Relaxed structures: ZrS2

Biaxial strain was applied to ZrS2 in the (001) plane. Positive strain is tensile. The atoms and the rest of the lattice relaxed, so that the only stress is the imposed one.

ZrS2 (P21/c), -2.4% biaxial strain in the (001) plane, relaxed in PBEsol (VASP):
{"group": "P2_1/c", "cell": {"a": 5.899, "b": 6.194, "c": 6.438, "beta": 98.33}, "sites": [["S", "4e", 0.0819, 0.1399, 0.8253], ["S", "4e", 0.4102, 0.7266, 0.9947], ["Zr", "4e", 0.2988, 0.0633, 0.2013]]}

ZrS2 (P21/c), -1.2% biaxial strain in the (001) plane, relaxed in PBEsol (VASP):
{"group": "P2_1/c", "cell": {"a": 5.971, "b": 6.27, "c": 6.37, "beta": 98.8}, "sites": [["S", "4e", 0.0808, 0.1383, 0.8215], ["S", "4e", 0.4152, 0.7289, 0.9941], ["Zr", "4e", 0.2949, 0.0626, 0.2017]]}

ZrS2 (P21/c), +1.2% biaxial strain in the (001) plane, relaxed in PBEsol (VASP):
{"group": "P2_1/c", "cell": {"a": 6.116, "b": 6.422, "c": 6.232, "beta": 99.84}, "sites": [["S", "4e", 0.0799, 0.1332, 0.8116], ["S", "4e", 0.4249, 0.7326, 0.9929], ["Zr", "4e", 0.2876, 0.0603, 0.202]]}

ZrS2 (P21/c), +2.4% biaxial strain in the (001) plane, relaxed in PBEsol (VASP):
{"group": "P2_1/c", "cell": {"a": 6.189, "b": 6.498, "c": 6.175, "beta": 100.43}, "sites": [["S", "4e", 0.0793, 0.1314, 0.8073], ["S", "4e", 0.4294, 0.7343, 0.9919], ["Zr", "4e", 0.2845, 0.0591, 0.2023]]}

ZrS2 (P21/c), +2.4% biaxial strain in the (001) plane, other dimensions held, relaxed in PBEsol (VASP):
{"group": "P2_1/c", "cell": {"a": 6.189, "b": 6.498, "c": 6.303, "beta": 99.51}, "sites": [["S", "4e", 0.077, 0.1419, 0.8226], ["S", "4e", 0.4299, 0.7343, 0.9903], ["Zr", "4e", 0.287, 0.0607, 0.2047]]}
